Trigonal Mn2Ni4CdSi from first principles

This crystal was derived from Mn2Ni4HgSi (C2/m; itself made from Ni2MnGa by substitution) by replacing Hg by Cd.

Method
The geometry is from PBEsol (Quantum ESPRESSO, 45 Ry cutoff) under symmetry constraints. Values from the machine-learned potential SevenNet-l3i5 follow a separate relaxation.

Computing times, on virtual CPUs of a shared server
Method | k-points | One run
PBEsol (Quantum ESPRESSO) | 10×10×10 | 6.5 min on 16 CPUs
SevenNet-l3i5 | n/a | under 1 s on 1 CPU
One run is the wall time to compute the 8-atom cell from scratch, at fixed geometry with those k-points, plus any analysis of its bands, orbitals and charges, which differs between methods.

The density of states is a broadened average over interpolated bands, and can be 20% or more from the value at the Fermi level itself. The formation energy's elemental references include antiferromagnetic fcc Mn. The spins were started parallel, and another order may lie lower.

Structure
Trigonal, R-3m (No. 166, hexagonal axes), with a = 4.062 Å, c = 20.276 Å
Si 3a (0, 0, 0)
Mn 6c (0, 0, 0.2492)
Ni 6c (0, 0, 0.1118), 6c (0, 0, 0.3686)
Cd 3b (0, 0, 1/2)

Properties
Property | Method and value
Formation energy (eV/atom) | PBEsol gives −0.174, SevenNet-l3i5 gives −0.223
Spin moment per atom (μB) | PBEsol gives 0.99
Volume per atom (Å³) | PBEsol gives 12.07, SevenNet-l3i5 gives 12.59
Bulk modulus (GPa) | SevenNet-l3i5 gives 112
Density of states at E_F (states/eV per atom) | PBEsol gives 0.63

It has no band gap in PBEsol, and the states at the Fermi level are mainly Ni d and Mn d.

Stability
At 0 K, SevenNet-l3i5 finds a vibration that is very soft or unstable.